Relaxed structures: Ta3SiC4

The amount of Ga in Ta3SiC4 was varied, by putting it in place of one Ta atom in cells of 32 and 16 atoms. In each cell the atoms and the lattice relaxed.

Ga substituting for Ta in Ta3SiC4 (P-43m), 8.33% Ga, relaxed in PBEsol (VASP):
{"group": "I-42m", "cell": {"a": 9.393, "c": 9.395}, "sites": [["C", "8i", 0.1301, 0.1301, 0.3782], ["C", "8i", 0.1324, 0.1324, 0.8807], ["C", "16j", 0.1325, 0.3633, 0.6155], ["Ga", "2b", 0, 0, 0.5], ["Si", "8i", 0.2482, 0.2482, 0.4925], ["Ta", "2a", 0, 0, 0], ["Ta", "4c", 0, 0.5, 0], ["Ta", "16j", 0.0025, 0.2534, 0.2489]]}

Ga substituting for Ta in Ta3SiC4 (P-43m), 16.7% Ga, relaxed in PBEsol (VASP):
{"group": "I-4m2", "cell": {"a": 6.627, "c": 9.394}, "sites": [["C", "8i", 0, 0.2639, 0.1162], ["C", "8i", 0, 0.2662, 0.6202], ["Ga", "2a", 0, 0, 0], ["Si", "4f", 0, 0.5, 0.0012], ["Ta", "2b", 0, 0, 0.5], ["Ta", "8h", 0.2459, 0.2541, 0.25]]}
